Relaxed structures: Ge5S2SeTe2

The amount of P in Ge5S2SeTe2 was varied, by putting it in place of one S atom (site 1 of 2) in cells of 50 and 20 atoms. In each cell the atoms and the lattice relaxed.

P substituting for S (site 1 of 2) in Ge5S2SeTe2 (Cm), 10% P, relaxed in PBEsol (doubtful: the k-mesh, or the interpolation on it, may be too coarse):
50
Lattice="-0.3004 -7.7971 4.1852 0.5842 -3.9333 -8.4348 14.3562 1.9662 0.0913" pbc="T T T"
Ge 0.986 -3.949 -8.222
P 3.42 -4.005 -7.991
Ge 6.077 -3.891 -7.41
Te 8.972 -3.928 -7.447
Ge 11.799 -3.904 -6.704
Te 14.704 -3.968 -6.295
Ge 3.334 -5.604 -5.871
Se 5.977 -5.842 -5.669
Se 5.968 -1.952 -5.672
Ge 9.064 -5.862 -5.198
Ge 9.057 -1.963 -5.183
S 11.499 -5.888 -5.14
S 11.493 -1.974 -5.133
Ge 0.671 -7.862 -4.087
Ge 0.617 -3.913 -4.123
S 3.03 -3.882 -4.149
S 3.058 -7.952 -3.917
Te 8.649 -7.815 -3.257
Ge 5.812 -7.785 -3.215
Ge 5.828 -3.888 -3.182
Te 8.652 -3.911 -3.237
Ge 11.5 -7.797 -2.502
Ge 11.533 -3.906 -2.475
Ge 11.564 0 -2.451
Te 14.374 -7.831 -2.098
Te 14.42 -3.922 -2.118
Te 14.456 -0.008 -2.093
Ge 3.014 -9.729 -1.638
Ge 3.018 -5.85 -1.47
Se 5.694 -5.851 -1.44
Se 5.71 -1.961 -1.399
Ge 3.04 -1.895 -1.305
Ge 8.748 -5.859 -0.974
Ge 8.774 -1.949 -0.953
S 11.196 -5.869 -0.931
S 11.226 -1.97 -0.912
Ge 0.332 -7.787 0.093
S 2.739 -7.77 0.095
Ge 0.307 -3.91 0.115
S 2.731 -3.917 0.174
Ge 5.532 -7.791 1.035
Te 8.357 -7.812 0.969
Ge 5.534 -3.875 1.042
Te 8.359 -3.903 0.984
Ge 11.256 -3.894 1.748
Te 14.14 -3.924 2.143
Se 5.394 -5.852 2.806
Ge 2.745 -5.913 2.979
Ge 8.485 -5.85 3.238
S 10.922 -5.86 3.293

P substituting for S (site 1 of 2) in Ge5S2SeTe2 (Cm), 25% P, relaxed in PBEsol (doubtful: the k-mesh, or the interpolation on it, may be too coarse):
20
Lattice="-0.343 3.9164 4.1003 0.3765 3.9309 -4.1115 -14.2874 -2.024 0.157" pbc="T T T"
Ge -13.547 1.94 -3.915
Ge -8.645 1.912 -3.121
Ge -2.777 1.916 -2.36
Se -8.59 3.878 -1.362
Ge -11.256 -0.117 -1.263
Ge -11.219 3.936 -1.27
Ge -5.459 3.912 -0.924
S -2.996 3.9 -0.784
Ge -13.945 1.936 0.145
S -11.519 1.934 0.34
P -11.452 5.846 0.345
Ge -8.828 1.908 0.994
Te -5.974 1.927 1.015
Te -5.979 5.858 1.02
Ge -3.091 1.925 1.757
Te -0.232 1.998 1.933
Te -0.226 5.908 1.923
Se -8.966 3.884 2.728
Ge -5.833 3.872 3.167
S -3.382 3.876 3.307

P substituting for S (site 1 of 2) in Ge5S2SeTe2 (Cm), 25% P, relaxed in r2SCAN (doubtful: it relaxed to a cell whose proportions differ from the given one's by over 8%):
20
Lattice="-0.1025 3.8677 4.4246 0.1156 3.8802 -4.4347 -14.5329 -1.9613 -0.7249" pbc="T T T"
Ge -13.952 1.913 -4.723
Ge -8.972 1.917 -3.876
Te -0.026 1.936 -2.189
Te -0.012 5.819 -2.19
Se -8.932 3.837 -2.133
Ge -11.543 -0.087 -1.895
Ge -11.52 3.918 -1.898
Ge -5.677 3.888 -1.36
S -3.256 3.868 -1.41
Ge -14.157 1.912 -0.35
S -11.762 1.918 -0.323
P -11.631 5.792 -0.268
Ge -8.824 1.913 0.603
Te -5.973 1.935 0.591
Te -5.977 5.81 0.566
Ge -2.935 1.929 1.534
Ge -2.985 5.804 1.49
Se -9.05 3.868 2.285
S -3.376 3.872 3.013
Ge -5.793 3.851 3.066
